Relaxed structures: B2S2O9

Sheets with different numbers of (001) layers were taken from layered B2S2O9, stacked as in the bulk. Each sheet stands free in vacuum, and its atoms and in-plane lattice relaxed.

B2S2O9 (C2), relaxed in rVV10 (our DFT code):
{"group": "C2", "cell": {"a": 7.858, "b": 4.211, "c": 8.538, "beta": 94.96}, "sites": [["B", "4c", 0.0021, 0.9992, 0.8536], ["O", "2a", 0, 0.8564, 0], ["O", "4c", 0.0357, 0.7666, 0.7246], ["O", "4c", 0.1319, 0.2659, 0.8617], ["O", "4c", 0.1656, 0.1614, 0.2082], ["O", "4c", 0.1682, 0.3518, 0.5779], ["S", "4c", 0.1679, 0.4982, 0.7281]]}

B2S2O9 (C2), relaxed in r2SCAN+D3(BJ) (our DFT code):
{"group": "C2", "cell": {"a": 7.772, "b": 4.162, "c": 8.542, "beta": 94.95}, "sites": [["B", "4c", 0.002, 0.9999, 0.8548], ["O", "2a", 0, 0.8569, 0], ["O", "4c", 0.0369, 0.7656, 0.7283], ["O", "4c", 0.1316, 0.2669, 0.8618], ["O", "4c", 0.1659, 0.1595, 0.2063], ["O", "4c", 0.1689, 0.3523, 0.5831], ["S", "4c", 0.1681, 0.4986, 0.7313]]}

B2S2O9 (C2), relaxed in r2SCAN+D4 (our DFT code):
{"group": "C2", "cell": {"a": 7.772, "b": 4.163, "c": 8.551, "beta": 94.94}, "sites": [["B", "4c", 0.002, 0.9999, 0.8549], ["O", "2a", 0, 0.857, 0], ["O", "4c", 0.0369, 0.7656, 0.7286], ["O", "4c", 0.1316, 0.2669, 0.8619], ["O", "4c", 0.1659, 0.1594, 0.2061], ["O", "4c", 0.1689, 0.3525, 0.5835], ["S", "4c", 0.1681, 0.4986, 0.7315]]}

A sheet of B2S2O9 (C2), 1 layer, relaxed in HSE06+D3 (VASP):
13
Lattice="4.188 0 0 -2.094 3.874 0 0 0 20.1816" pbc="T T F"
O -0.572 2.288 6.512
S -0.007 2.396 7.78
O 1.097 3.396 7.793
O 0.632 1.156 8.318
B 2.092 3.766 8.843
O -0.983 2.772 8.859
O 3.618 0 10.091
B -0.002 0.108 11.339
O 1.111 1.102 11.323
O -1.462 2.718 11.864
O 3.191 0.478 12.388
S 2.087 1.478 12.402
O 1.522 1.586 13.669

A sheet of B2S2O9 (C2), 1 layer, relaxed in rVV10 (our DFT code):
13
Lattice="4.211 0 0 -2.1055 3.9179 0 0 0 20.1816" pbc="T T F"
O -0.607 2.291 6.477
O 1.115 3.445 7.75
S -0.01 2.403 7.765
O 0.681 1.144 8.312
B 2.1 3.794 8.843
O -0.995 2.773 8.899
O 3.611 0 10.091
B -0.005 0.124 11.339
O 1.111 1.145 11.283
O -1.425 2.773 11.87
O 3.22 0.473 12.432
S 2.096 1.514 12.417
O 1.499 1.626 13.705

A sheet of B2S2O9 (C2), 1 layer, relaxed in r2SCAN+D3(BJ) (our DFT code):
13
Lattice="4.16 0 0 -2.08 3.8768 0 0 0 20.1816" pbc="T T F"
O -0.599 2.26 6.523
S -0.007 2.376 7.793
O 1.098 3.4 7.78
O 0.666 1.134 8.329
O -0.978 2.746 8.902
B 2.078 3.755 8.853
O 3.568 0 10.091
B -0.002 0.122 11.329
O 1.102 1.131 11.28
O -1.414 2.743 11.852
O 3.178 0.477 12.402
S 2.073 1.501 12.389
O 1.481 1.616 13.659

A sheet of B2S2O9 (C2), 1 layer, relaxed in r2SCAN+D4 (our DFT code):
13
Lattice="4.1591 0 0 -2.0796 3.8761 0 0 0 20.1816" pbc="T T F"
O -0.6 2.259 6.523
S -0.007 2.375 7.793
O 1.098 3.399 7.78
O 0.666 1.134 8.33
O -0.978 2.745 8.902
B 2.077 3.754 8.853
O 3.567 0 10.091
B -0.002 0.122 11.329
O 1.102 1.132 11.279
O -1.413 2.742 11.852
O 3.177 0.477 12.402
S 2.072 1.501 12.388
O 1.48 1.617 13.658
